Crystal record: Sc2AlNbO7 (Cm)

The starting structure is that of In2Si2O7 (C2/m), with In replaced by Sc and Si replaced by equal parts of Al and Nb in one ordered arrangement.

We optimised the atoms and lattice with plane-wave HSE06 in our DFT code, keeping the symmetry. For comparison we relaxed it with r2SCAN (our DFT code) and the machine-learned potential SevenNet-l3i5.

Computing times, on virtual CPUs of a shared AMD EPYC server
Method | k-points | One run
HSE06 (our DFT code) | 5×5×5 | 2.1 min on 2 CPUs
r2SCAN (our DFT code) | 5×5×5 | 91 s on 1 CPU
r2SCAN+rVV10 (our DFT code) | 5×5×5 | 48 s on 1 CPU
HSEsol (our DFT code) | 3×3×3 | 53 s on 1 CPU
SevenNet-l3i5 | n/a | under 1 s on 1 CPU
One run is the wall time to compute the 11-atom cell from scratch, at fixed geometry with those k-points, plus any analysis of its bands, orbitals and charges, which differs between methods.

The crystal is monoclinic (Cm). Its primitive cell in JSON:
{"lattice_angstrom": [[3.1767, -4.444, 0.0184], [3.1767, 4.444, 0.0184], [-0.9747, 0.0, 5.0629]], "species": ["O", "O", "O", "O", "O", "O", "O", "Al", "Sc", "Sc", "Nb"], "fractional": [[0.9424, 0.595, 0.8028], [0.3986, 0.06, 0.2031], [0.06, 0.3986, 0.2031], [0.595, 0.9424, 0.8028], [0.0056, 0.0056, 0.5063], [0.5752, 0.5752, 0.2561], [0.431, 0.431, 0.7124], [0.2524, 0.2524, 0.3921], [0.3062, 0.6855, 0.0102], [0.6855, 0.3062, 0.0102], [0.7481, 0.7481, 0.6008]]}

Property | HSE06 | r2SCAN | SevenNet-l3i5
Band gap (eV) | 5.89 | 4.63 | n/a
Formation energy (eV/atom) | −3.288 | −3.402 | −3.089
Volume per atom (Å³) | 13.01 | 13.04 | 13.50
Bulk modulus (GPa) | n/a | n/a | 125
Harmonic-mean electron mass (m_e) | n/a | 2.096 | n/a

In HSE06 the gap is indirect. Local-orbital LDA in the program SIESTA disagrees on the harmonic-mean electron mass, giving 2.901 m_e.

At 0 K, PBEsol in our DFT code finds no imaginary vibration at the zone centre.